Tetragonal Tl2ScAlF8 from first principles

This crystal was modelled from TlAlF4 (P4/mmm) by replacing 50% of the Al by Sc in an ordered pattern.

How was it computed?
VASP relaxed the cell in r2SCAN, with PBE PAW potentials (F, Al, Sc_sv, Tl_d), a 520 eV cutoff, Gaussian smearing of 0.02 eV. That geometry also served for G0W0@PBEsol (VASP). A copy was also relaxed with PBEsol (Quantum ESPRESSO).

Computing times, on virtual CPUs of a shared server
Method | k-points | One run
r2SCAN (VASP) | 5×5×5 | not given
r2SCAN (GPAW) | 5×5×5 | 12 min on 8 CPUs
PBEsol (Quantum ESPRESSO) | 5×5×5 | not given
SCAN (GPAW) | 5×5×5 | 6.8 min on 4 CPUs
B3LYP (VASP) | 3×3×3 | not given
G0W0@PBEsol (VASP) | 2×2×2 | not given
One run is the wall time to compute the 12-atom cell from scratch, at fixed geometry with those k-points, plus any analysis of its bands, orbitals and charges, which differs between methods.

A machine-learned potential finds that this structure, once disturbed, distorts and gains at least 17 meV per atom. The G0W0@PBEsol gap is rough, as its k-mesh is coarse. Spin-orbit coupling is left out of the properties listed below, though the crystal holds Tl.

Where are the atoms?
The crystal is tetragonal, I4/mmm (No. 139), with a = 5.404 Å, c = 12.913 Å. Its sites are F 4e (0, 0, 0.3622), 4e (0, 0, 0.1543), 8h (0.263, 0.263, 0); Sc 2a (0, 0, 0); Al 2b (0, 0, 1/2); Tl 4d (0, 1/2, 1/4). Sc has 6 F at 1.99 to 2.01 Å; Al has 6 F at 1.78 to 1.81 Å; Tl has 8 F at 2.97 to 3.07 Å.

What is known of its stability?
At 0 K, PBEsol finds it unstable, with imaginary vibration at the zone centre (down to 83i cm⁻¹).

What does the calculation predict?
Property | Method and value
Band gap (eV) | r2SCAN gives 4.81, G0W0@PBEsol gives 6.87, PBEsol gives 4.27
Formation energy (eV/atom) | r2SCAN gives −3.383, PBEsol gives −3.137
Volume per atom (Å³) | r2SCAN gives 15.71, PBEsol gives 15.63
Harmonic-mean electron mass (m_e) | r2SCAN gives 0.590
Harmonic-mean hole mass (m_e) | r2SCAN gives 1.50, PBEsol gives 1.47

In r2SCAN the valence edge is mainly F p and Tl s; the conduction edge is mainly Tl p.